Ba3ZrPbSnO9 (Amm2)

This crystal was derived from Ba3Ti2SnO9 (Cmmm; itself made from BaTiO3 by substitution) by replacing 50% of the Ti by Zr in an ordered pattern, then replacing Ti by Nb, then replacing Nb by Pb.

How was it computed?
PBE: plane-wave DFT (GPAW), gave the structure
SevenNet-l3i5: machine-learned potential, relaxed for itself
TPSS: meta-GGA DFT (VASP), at the PBE geometry

Computing times, on virtual CPUs of a shared server
Method | k-points | One run
PBE (GPAW) | 5×5×7 | 5.2 min on 8 CPUs
TPSS (VASP) | 5×5×7 | not given
SevenNet-l3i5 | n/a | under 1 s on 1 CPU
One run is the wall time to compute the 15-atom cell from scratch, at fixed geometry with those k-points, plus any analysis of its bands, orbitals and charges, which differs between methods.

Spin-orbit coupling is left out of the properties listed below, though the crystal holds Pb.

Where are the atoms?
The crystal is orthorhombic (Amm2). Its primitive cell in POSCAR format:
Ba3ZrPbSnO9
1.0
7.5797 5.6826 0
-9.4733 -0.0015 0
0 0 4.2547
O Zr Pb Sn Ba
9 1 1 1 3
Direct
0.5088 0.0033 0
0.8366 0.1634 0.5
0.6654 0.8315 0
0.8227 0.6613 0
0.1663 0.8337 0.5
0.9967 0.4912 0
0.1685 0.3346 0
0.4972 0.5028 0.5
0.3387 0.1773 0
0.835 0.165 0
0.167 0.833 0
0.4977 0.5023 0
0.3351 0.6649 0.5
0.6639 0.3361 0.5
0.0002 0.9998 0.5

What does the calculation predict?
Property | Method and value
Band gap (eV) | PBE gives 0.84, TPSS gives 0.91
Formation energy (eV/atom) | PBE gives −2.381, SevenNet-l3i5 gives −2.374
Volume per atom (Å³) | PBE gives 15.27, SevenNet-l3i5 gives 15.52
Bulk modulus (GPa) | SevenNet-l3i5 gives 130
Harmonic-mean electron mass (m_e) | PBE gives 0.251, TPSS gives 0.253

In PBE the gap is indirect; the valence edge is mainly O p. In Quantum ESPRESSO, PBE gives a band gap of 0.75 eV.

What is known of its stability?
At 0 K, SevenNet-l3i5 finds it unstable, with imaginary vibration in a supercell of 60 atoms (down to 59i cm⁻¹).